Relaxed structures: MgLi2SiSe4

In MgLi2SiSe4, every Se atom was replaced by S or Te. Each began in the structure of MgLi2SiSe4, and the atoms and the lattice relaxed within its symmetry.

MgLi2SiSe4 (I-42m), relaxed in HSE06 (VASP):
{"group": "I-42m", "cell": {"a": 5.674, "c": 11.605}, "sites": [["Li", "4d", 0, 0.5, 0.25], ["Mg", "2a", 0, 0, 0], ["Se", "8i", 0.2254, 0.2254, 0.6195], ["Si", "2b", 0, 0, 0.5]]}

MgLi2SiSe4 (I-42m), relaxed in r2SCAN-L (VASP):
{"group": "I-42m", "cell": {"a": 5.655, "c": 11.589}, "sites": [["Li", "4d", 0, 0.5, 0.25], ["Mg", "2a", 0, 0, 0], ["Se", "8i", 0.2267, 0.2267, 0.6204], ["Si", "2b", 0, 0, 0.5]]}

MgLi2SiSe4 (I-42m), relaxed in SCAN (GPAW):
{"group": "I-42m", "cell": {"a": 5.676, "c": 11.598}, "sites": [["Li", "4d", 0, 0.5, 0.25], ["Mg", "2a", 0, 0, 0], ["Se", "8i", 0.2258, 0.2258, 0.6198], ["Si", "2b", 0, 0, 0.5]]}

MgLi2SiS4 (I-42m), relaxed in r2SCAN (VASP):
{"group": "I-42m", "cell": {"a": 5.385, "c": 10.979}, "sites": [["Li", "4d", 0, 0.5, 0.25], ["Mg", "2a", 0, 0, 0], ["S", "8i", 0.2233, 0.2233, 0.6176], ["Si", "2b", 0, 0, 0.5]]}

MgLi2SiS4 (I-42m), relaxed in SCAN (GPAW):
{"group": "I-42m", "cell": {"a": 5.389, "c": 10.989}, "sites": [["Li", "4d", 0, 0.5, 0.25], ["Mg", "2a", 0, 0, 0], ["S", "8i", 0.2234, 0.2234, 0.6175], ["Si", "2b", 0, 0, 0.5]]}

MgLi2SiTe4 (I-42m), relaxed in r2SCAN-L (VASP):
{"group": "I-42m", "cell": {"a": 6.18, "c": 12.55}, "sites": [["Li", "4d", 0, 0.5, 0.25], ["Mg", "2a", 0, 0, 0], ["Si", "2b", 0, 0, 0.5], ["Te", "8i", 0.2294, 0.2294, 0.6227]]}

MgLi2SiTe4 (I-42m), relaxed in SCAN (GPAW):
{"group": "I-42m", "cell": {"a": 6.195, "c": 12.592}, "sites": [["Li", "4d", 0, 0.5, 0.25], ["Mg", "2a", 0, 0, 0], ["Si", "2b", 0, 0, 0.5], ["Te", "8i", 0.2282, 0.2282, 0.6223]]}

MgLi2SiS4 (I-42m), held on the lattice of MgLi2SiSe4, relaxed in HSE06 (VASP):
{"group": "I-42m", "cell": {"a": 5.674, "c": 11.605}, "sites": [["Li", "4d", 0, 0.5, 0.25], ["Mg", "2a", 0, 0, 0], ["S", "8i", 0.2186, 0.2186, 0.6099], ["Si", "2b", 0, 0, 0.5]]}

MgLi2SiS4 (I-42m), held on the lattice of MgLi2SiSe4, relaxed in PBEsol (VASP):
{"group": "I-42m", "cell": {"a": 5.667, "c": 11.508}, "sites": [["Li", "4d", 0, 0.5, 0.25], ["Mg", "2a", 0, 0, 0], ["S", "8i", 0.2193, 0.2193, 0.6115], ["Si", "2b", 0, 0, 0.5]]}

MgLi2SiS4 (I-42m), held on the lattice of MgLi2SiSe4, relaxed in r2SCAN (VASP):
{"group": "I-42m", "cell": {"a": 5.674, "c": 11.599}, "sites": [["Li", "4d", 0, 0.5, 0.25], ["Mg", "2a", 0, 0, 0], ["S", "8i", 0.219, 0.219, 0.6104], ["Si", "2b", 0, 0, 0.5]]}

MgLi2SiS4 (I-42m), held on the lattice of MgLi2SiSe4, relaxed in r2SCAN-L (VASP):
{"group": "I-42m", "cell": {"a": 5.655, "c": 11.588}, "sites": [["Li", "4d", 0, 0.5, 0.25], ["Mg", "2a", 0, 0, 0], ["S", "8i", 0.2197, 0.2197, 0.6106], ["Si", "2b", 0, 0, 0.5]]}

MgLi2SiS4 (I-42m), held on the lattice of MgLi2SiSe4, relaxed in SCAN (GPAW):
{"group": "I-42m", "cell": {"a": 5.676, "c": 11.598}, "sites": [["Li", "4d", 0, 0.5, 0.25], ["Mg", "2a", 0, 0, 0], ["S", "8i", 0.2191, 0.2191, 0.6103], ["Si", "2b", 0, 0, 0.5]]}
